Relaxed structures: MgZr3Pt2PdAl2

Films of MgZr3Pt2PdAl2 with (010) faces were cut to different thicknesses. Each has the bulk's composition, and bare surfaces. Indices refer to the conventional cell of the ordered crystal (Amm2). On the hexagonal axes of the simpler crystal in which Mg and Al aren't told apart, (010) is of the type {10-10}. The in-plane lattice was held at the bulk's, and all atoms relaxed.

MgZr3Pt2PdAl2 (Amm2), relaxed in r2SCAN (our DFT code):
{"group": "Amm2", "cell": {"a": 3.653, "b": 12.414, "c": 7.197}, "sites": [["Al", "4d", 0, 0.1276, 0.6196], ["Mg", "2a", 0, 0, 0.9951], ["Pd", "2b", 0.5, 0, 0.731], ["Pt", "4d", 0, 0.169, 0.2502], ["Zr", "2b", 0.5, 0, 0.3362], ["Zr", "4e", 0.5, 0.207, 0.9535]]}

MgZr3Pt2PdAl2 (Amm2), relaxed in PBEsol (our DFT code):
{"group": "Amm2", "cell": {"a": 3.606, "b": 12.377, "c": 7.171}, "sites": [["Al", "4d", 0, 0.1286, 0.6188], ["Mg", "2a", 0, 0, 0.9975], ["Pd", "2b", 0.5, 0, 0.7315], ["Pt", "4d", 0, 0.1689, 0.25], ["Zr", "2b", 0.5, 0, 0.3388], ["Zr", "4e", 0.5, 0.2059, 0.9519]]}

MgZr3Pt2PdAl2 (Amm2), relaxed in BEEF-vdW (VASP):
{"group": "Amm2", "cell": {"a": 3.617, "b": 12.621, "c": 7.285}, "sites": [["Al", "4d", 0, 0.1299, 0.3814], ["Mg", "2a", 0, 0, 0.0014], ["Pd", "2b", 0.5, 0, 0.2684], ["Pt", "4d", 0, 0.1684, 0.7506], ["Zr", "2b", 0.5, 0, 0.6594], ["Zr", "4e", 0.5, 0.2055, 0.0489]]}

MgZr3Pt2PdAl2 (Amm2), relaxed in r2SCAN+SOC (our DFT code):
{"group": "Amm2", "cell": {"a": 3.639, "b": 12.428, "c": 7.2}, "sites": [["Al", "4d", 0, 0.128, 0.6194], ["Mg", "2a", 0, 0, 0.9957], ["Pd", "2b", 0.5, 0, 0.7309], ["Pt", "4d", 0, 0.169, 0.2503], ["Zr", "2b", 0.5, 0, 0.3369], ["Zr", "4e", 0.5, 0.2067, 0.953]]}

The (010) surface of MgZr3Pt2PdAl2 (Amm2), 6.2 Å film, relaxed in r2SCAN (our DFT code):
9
Lattice="7.196 0 0 0 3.6538 0 0 0 18.097" pbc="T T F"
Zr 3.858 1.827 6.676
Pt 1.835 0 7.114
Al 6.376 0 7.379
Mg 3.675 0 9.048
Zr 1.151 1.827 9.048
Pd 5.512 1.827 9.048
Al 6.376 0 10.718
Pt 1.835 0 10.983
Zr 3.858 1.827 11.421

The (010) surface of MgZr3Pt2PdAl2 (Amm2), 6.2 Å film, relaxed in PBEsol (our DFT code):
9
Lattice="7.1713 0 0 0 3.6061 0 0 0 18.097" pbc="T T F"
Zr 3.838 1.803 6.688
Pt 1.825 0 7.109
Al 6.36 0 7.36
Mg 3.654 0 9.048
Zr 1.156 1.803 9.048
Pd 5.502 1.803 9.048
Al 6.36 0 10.737
Pt 1.825 0 10.988
Zr 3.838 1.803 11.409

The (010) surface of MgZr3Pt2PdAl2 (Amm2), 6.2 Å film, relaxed in BEEF-vdW (VASP):
9
Lattice="7.2822 0 0 0 3.621 0 0 0 18.097" pbc="T T F"
Zr 3.951 1.811 6.648
Pt 1.832 0 7.066
Al 6.438 0 7.283
Mg 3.692 0 9.048
Zr 1.156 1.811 9.048
Pd 5.599 1.811 9.048
Al 6.438 0 10.814
Pt 1.832 0 11.031
Zr 3.951 1.811 11.449

The (010) surface of MgZr3Pt2PdAl2 (Amm2), 6.2 Å film, relaxed in r2SCAN+SOC (our DFT code):
9
Lattice="7.1996 0 0 0 3.6392 0 0 0 18.097" pbc="T T F"
Zr 3.85 1.82 6.67
Pt 1.839 0 7.106
Al 6.386 0 7.377
Mg 3.674 0 9.048
Zr 1.155 1.82 9.048
Pd 5.515 1.82 9.048
Al 6.386 0 10.72
Pt 1.839 0 10.991
Zr 3.85 1.82 11.427

The (010) surface of MgZr3Pt2PdAl2 (Amm2), 12.4 Å film, relaxed in r2SCAN (our DFT code):
18
Lattice="7.196 0 0 0 3.6538 0 0 0 24.2855" pbc="T T F"
Zr 3.924 1.827 6.709
Pt 1.86 0 7.092
Al 6.387 0 7.313
Zr 1.144 1.827 8.982
Mg 3.638 0 9.123
Pd 5.516 1.827 9.058
Al 6.316 0 10.621
Pt 1.776 0 11.131
Zr 3.915 1.827 11.642
Zr 0.317 1.827 12.644
Pt 5.374 0 13.155
Al 2.718 0 13.664
Mg 0.04 0 15.163
Pd 1.918 1.827 15.228
Zr 4.742 1.827 15.303
Al 2.789 0 16.973
Pt 5.458 0 17.194
Zr 0.326 1.827 17.577

The (010) surface of MgZr3Pt2PdAl2 (Amm2), 12.4 Å film, relaxed in PBEsol (our DFT code):
18
Lattice="7.1713 0 0 0 3.6061 0 0 0 24.2855" pbc="T T F"
Zr 3.876 1.803 6.717
Pt 1.839 0 7.095
Al 6.36 0 7.313
Zr 1.138 1.803 8.991
Mg 3.617 0 9.124
Pd 5.504 1.803 9.055
Al 6.313 0 10.637
Pt 1.783 0 11.135
Zr 3.928 1.803 11.623
Zr 0.343 1.803 12.662
Pt 5.369 0 13.15
Al 2.727 0 13.648
Mg 0.031 0 15.162
Pd 1.918 1.803 15.231
Zr 4.724 1.803 15.294
Al 2.775 0 16.973
Pt 5.424 0 17.191
Zr 0.291 1.803 17.568

The (010) surface of MgZr3Pt2PdAl2 (Amm2), 12.4 Å film, relaxed in BEEF-vdW (VASP):
18
Lattice="7.2822 0 0 0 3.621 0 0 0 24.2855" pbc="T T F"
Zr 3.981 1.811 6.616
Pt 1.848 0 6.985
Al 6.437 0 7.198
Zr 1.143 1.811 8.926
Pd 5.594 1.811 9.019
Mg 3.662 0 9.055
Al 6.415 0 10.636
Pt 1.815 0 11.1
Zr 3.994 1.811 11.606
Zr 0.353 1.811 12.68
Pt 5.456 0 13.185
Al 2.773 0 13.649
Mg 0.021 0 15.231
Pd 1.953 1.811 15.266
Zr 4.784 1.811 15.36
Al 2.796 0 17.088
Pt 5.489 0 17.301
Zr 0.34 1.811 17.669

The (010) surface of MgZr3Pt2PdAl2 (Amm2), 12.4 Å film, relaxed in r2SCAN+SOC (our DFT code):
18
Lattice="7.1996 0 0 0 3.6392 0 0 0 24.2855" pbc="T T F"
Zr 3.9 1.82 6.694
Pt 1.856 0 7.083
Al 6.391 0 7.309
Zr 1.146 1.82 8.981
Pd 5.519 1.82 9.045
Mg 3.637 0 9.116
Al 6.329 0 10.621
Pt 1.784 0 11.135
Zr 3.932 1.82 11.633
Zr 0.332 1.82 12.653
Pt 5.384 0 13.15
Al 2.729 0 13.665
Mg 0.037 0 15.17
Pd 1.919 1.82 15.24
Zr 4.746 1.82 15.305
Al 2.791 0 16.977
Pt 5.456 0 17.203
Zr 0.3 1.82 17.592

The (010) surface of MgZr3Pt2PdAl2 (Amm2), 18.6 Å film, relaxed in r2SCAN (our DFT code):
27
Lattice="7.196 0 0 0 3.6538 0 0 0 30.4741" pbc="T T F"
Zr 3.942 1.827 6.698
Pt 1.874 0 7.081
Al 6.403 0 7.304
Zr 1.16 1.827 8.976
Pd 5.528 1.827 9.044
Mg 3.649 0 9.108
Al 6.339 0 10.609
Pt 1.789 0 11.126
Zr 3.926 1.827 11.617
Zr 0.306 1.827 12.656
Pt 5.37 0 13.144
Al 2.698 0 13.65
Mg 0.012 0 15.237
Pd 1.907 1.827 15.237
Zr 4.745 1.827 15.237
Al 2.698 0 16.824
Pt 5.37 0 17.33
Zr 0.306 1.827 17.818
Zr 3.926 1.827 18.857
Pt 1.789 0 19.348
Al 6.339 0 19.865
Mg 3.649 0 21.366
Pd 5.528 1.827 21.43
Zr 1.16 1.827 21.498
Al 6.403 0 23.17
Pt 1.874 0 23.393
Zr 3.942 1.827 23.776

The (010) surface of MgZr3Pt2PdAl2 (Amm2), 18.6 Å film, relaxed in PBEsol (our DFT code):
27
Lattice="7.1713 0 0 0 3.6061 0 0 0 30.4741" pbc="T T F"
Zr 3.888 1.803 6.713
Pt 1.848 0 7.092
Al 6.372 0 7.313
Zr 1.15 1.803 8.992
Mg 3.623 0 9.118
Pd 5.512 1.803 9.05
Al 6.329 0 10.632
Pt 1.791 0 11.138
Zr 3.935 1.803 11.609
Zr 0.325 1.803 12.678
Pt 5.364 0 13.148
Al 2.706 0 13.64
Mg 0.004 0 15.237
Pd 1.907 1.803 15.237
Zr 4.718 1.803 15.237
Al 2.706 0 16.834
Pt 5.364 0 17.326
Zr 0.325 1.803 17.796
Zr 3.935 1.803 18.865
Pt 1.791 0 19.336
Al 6.329 0 19.842
Mg 3.623 0 21.356
Pd 5.512 1.803 21.424
Zr 1.15 1.803 21.482
Al 6.372 0 23.161
Pt 1.848 0 23.382
Zr 3.888 1.803 23.761

The (010) surface of MgZr3Pt2PdAl2 (Amm2), 18.6 Å film, relaxed in BEEF-vdW (VASP):
27
Lattice="7.2822 0 0 0 3.621 0 0 0 30.4741" pbc="T T F"
Zr 3.993 1.811 6.546
Pt 1.857 0 6.92
Al 6.448 0 7.134
Zr 1.156 1.811 8.865
Mg 3.671 0 8.985
Pd 5.604 1.811 8.954
Al 6.433 0 10.568
Pt 1.825 0 11.044
Zr 4.002 1.811 11.532
Zr 0.335 1.811 12.633
Pt 5.448 0 13.114
Al 2.747 0 13.592
Mg 7.277 0 15.237
Pd 1.934 1.811 15.237
Zr 4.776 1.811 15.237
Al 2.747 0 16.882
Pt 5.448 0 17.36
Zr 0.335 1.811 17.841
Zr 4.002 1.811 18.942
Pt 1.825 0 19.431
Al 6.433 0 19.906
Mg 3.671 0 21.489
Pd 5.604 1.811 21.52
Zr 1.156 1.811 21.609
Al 6.448 0 23.34
Pt 1.857 0 23.554
Zr 3.993 1.811 23.928

The (010) surface of MgZr3Pt2PdAl2 (Amm2), 18.6 Å film, relaxed in r2SCAN+SOC (our DFT code):
27
Lattice="7.1996 0 0 0 3.6392 0 0 0 30.4741" pbc="T T F"
Zr 3.914 1.82 6.677
Pt 1.868 0 7.067
Al 6.405 0 7.294
Zr 1.159 1.82 8.969
Pd 5.529 1.82 9.027
Mg 3.645 0 9.097
Al 6.346 0 10.604
Pt 1.792 0 11.126
Zr 3.941 1.82 11.604
Zr 0.315 1.82 12.656
Pt 5.379 0 13.139
Al 2.71 0 13.642
Mg 0.013 0 15.237
Pd 1.915 1.82 15.237
Zr 4.747 1.82 15.237
Al 2.71 0 16.832
Pt 5.379 0 17.335
Zr 0.315 1.82 17.818
Zr 3.941 1.82 18.87
Pt 1.792 0 19.348
Al 6.346 0 19.87
Mg 3.645 0 21.377
Pd 5.529 1.82 21.447
Zr 1.159 1.82 21.505
Al 6.405 0 23.18
Pt 1.868 0 23.407
Zr 3.914 1.82 23.798
